Crystal record: InGe2SbSe5 (P3m1)

This crystal was built from ScGe2SbTe5 (P3m1; itself made from Ge2Sb2Te5 by substitution) by replacing Te by Se, then replacing Sc by In.

rev-vdW-DF2: plane-wave DFT (VASP), gave the structure
HSE06: hybrid DFT (VASP), at the rev-vdW-DF2 geometry

Computing times, on virtual CPUs of a shared server
Method | k-points | One run
rev-vdW-DF2 (VASP) | 7×7×2 | 2.8 min on 2 CPUs
HSE06 (VASP) | 4×4×1 | 6 min on 1 CPU
One run is the wall time to compute the 9-atom cell from scratch, at fixed geometry with those k-points, plus any analysis of its bands, orbitals and charges, which differs between methods.

The HSE06 k-mesh misses a band edge, which was reached by a step of 0.48 eV along the rev-vdW-DF2 bands.

Trigonal, P3m1 (No. 156), with a = 4.011 Å, c = 15.876 Å
In 1a (0, 0, 0.6786)
Ge 1b (1/3, 2/3, 0.1011), 1c (2/3, 1/3, 0.8964)
Sb 1a (0, 0, 0.3226)
Se 1a (0, 0, 0.9957), 1c (2/3, 1/3, 0.1990), 1b (1/3, 2/3, 0.7934), 1b (1/3, 2/3, 0.4210), 1c (2/3, 1/3, 0.5922)

In has 6 Se at 2.69 to 2.95 Å; Ge has 6 Se at 2.79 to 2.86 Å; Sb has 6 Se at 2.79 to 3.04 Å.

Property | Method and value
Band gap (eV) | rev-vdW-DF2 gives 0.50, HSE06 gives 0.87
Formation energy (eV/atom) | rev-vdW-DF2 gives −0.325
Volume per atom (Å³) | rev-vdW-DF2 gives 24.58

In rev-vdW-DF2 the gap is nearly direct; the valence edge is mainly Se p; the conduction edge is mainly Ge p, Se p and Se s.